Sr2Cu6As5 (I4/mmm)

The starting structure is a calculated one, made by putting other elements into a structure from the Materials Project or the Crystallography Open Database and relaxing it with the learned potential PET-OMat.

We optimised the atoms and lattice with plane-wave r2SCAN in our DFT code, keeping the symmetry. For comparison we relaxed it with PBEsol (our DFT code) and the machine-learned potential PET-OMat-S.

Computing times, on virtual CPUs of a shared AMD EPYC server
Method | k-points | One run
r2SCAN (our DFT code) | 7×7×7 | 2 min on 1 CPU
r2SCAN (VASP) | 7×7×7 | not given
PBEsol (our DFT code) | 7×7×7 | 85 s on 1 CPU
TASK (VASP) | 7×7×7 | not given
r2SCAN+rVV10+SOC (our DFT code) | 7×7×7 | 77 s on 6 CPUs
PET-OMat-S | n/a | under 1 s on 1 CPU
One run is the wall time to compute the 13-atom cell from scratch, at fixed geometry with those k-points, plus any analysis of its bands, orbitals and charges, which differs between methods.

The density of states is a broadened average over interpolated bands, and can be 20% or more from the value at the Fermi level itself.

Tetragonal, I4/mmm (No. 139), with a = 4.213 Å, c = 26.212 Å
Cu 4d (0, 1/2, 1/4), 8g (0, 1/2, 0.0503)
As 2a (0, 0, 0), 4e (0, 0, 0.2996), 4e (0, 0, 0.4002)
Sr 4e (0, 0, 0.1478)

Method | Formation energy (eV/atom) | Volume per atom (Å³) | Density of states within 0.4 eV of E_F (states/eV per atom) | Highest phonon at Γ (cm⁻¹)
r2SCAN | −0.462 | 17.89 | 0.28 | n/a
PBEsol | −0.397 | 17.41 | 0.31 | 210
PET-OMat-S | −0.384 | 18.27 | n/a | 190

It has no band gap in r2SCAN, and the states at the Fermi level are mainly As p and Cu d.

At 0 K, PBEsol finds it unstable, with imaginary vibration at the zone centre (down to 48i cm⁻¹).